Relaxed structures: NbZr3N4

Shear strain was applied to NbZr3N4 between [001] and [100]. The strain is the decrease of the right angle between them, in hundredths of a radian. Indices refer to the conventional cell of the ordered crystal (Cmmm). On the cubic axes of the simpler crystal in which Zr and Nb aren't told apart, [001] is of the type <110> and [100] is of the type <110>. Only the atoms relaxed in the strained cells.

NbZr3N4 (Cmmm), relaxed in LAK (VASP):
{"group": "Cmmm", "cell": {"a": 6.477, "b": 9.166, "c": 3.246}, "sites": [["N", "4h", 0.2473, 0, 0.5], ["N", "4i", 0, 0.2477, 0], ["Nb", "2b", 0, 0.5, 0], ["Zr", "2a", 0, 0, 0], ["Zr", "4f", 0.25, 0.25, 0.5]]}

NbZr3N4 (Cmmm), +2.25% shear strain between [001] and [100], relaxed in PBE (VASP):
{"group": "C2/m", "cell": {"a": 6.433, "b": 9.093, "c": 3.222, "beta": 91.29}, "sites": [["N", "4g", 0, 0.2503, 0], ["N", "4i", 0.2483, 0.5, 0.4994], ["Nb", "2b", 0, 0.5, 0], ["Zr", "2a", 0, 0, 0], ["Zr", "4f", 0.25, 0.25, 0.5]]}

NbZr3N4 (Cmmm), +2.25% shear strain between [001] and [100], relaxed in LAK (VASP):
{"group": "C2/m", "cell": {"a": 6.477, "b": 9.166, "c": 3.247, "beta": 91.29}, "sites": [["N", "4g", 0, 0.2478, 0], ["N", "4i", 0.2474, 0, 0.501], ["Nb", "2b", 0, 0.5, 0], ["Zr", "2a", 0, 0, 0], ["Zr", "4f", 0.25, 0.25, 0.5]]}

NbZr3N4 (Cmmm), +4.5% shear strain between [001] and [100], relaxed in PBE (VASP):
{"group": "C2/m", "cell": {"a": 6.434, "b": 9.093, "c": 3.223, "beta": 92.58}, "sites": [["N", "4g", 0, 0.2504, 0], ["N", "4i", 0.2482, 0.5, 0.4988], ["Nb", "2b", 0, 0.5, 0], ["Zr", "2a", 0, 0, 0], ["Zr", "4f", 0.25, 0.25, 0.5]]}

NbZr3N4 (Cmmm), +4.5% shear strain between [001] and [100], relaxed in LAK (VASP):
{"group": "C2/m", "cell": {"a": 6.479, "b": 9.166, "c": 3.247, "beta": 92.58}, "sites": [["N", "4g", 0, 0.2479, 0], ["N", "4i", 0.2476, 0, 0.5022], ["Nb", "2b", 0, 0.5, 0], ["Zr", "2a", 0, 0, 0], ["Zr", "4f", 0.25, 0.25, 0.5]]}

NbZr3N4 (Cmmm), +6.75% shear strain between [001] and [100], relaxed in PBE (VASP):
{"group": "C2/m", "cell": {"a": 6.436, "b": 9.093, "c": 3.224, "beta": 93.87}, "sites": [["N", "4g", 0, 0.2505, 0], ["N", "4i", 0.2481, 0.5, 0.4983], ["Nb", "2b", 0, 0.5, 0], ["Zr", "2a", 0, 0, 0], ["Zr", "4f", 0.25, 0.25, 0.5]]}

NbZr3N4 (Cmmm), +6.75% shear strain between [001] and [100], relaxed in LAK (VASP):
{"group": "C2/m", "cell": {"a": 6.481, "b": 9.166, "c": 3.248, "beta": 93.87}, "sites": [["N", "4g", 0, 0.2481, 0], ["N", "4i", 0.2479, 0, 0.5034], ["Nb", "2b", 0, 0.5, 0], ["Zr", "2a", 0, 0, 0], ["Zr", "4f", 0.25, 0.25, 0.5]]}
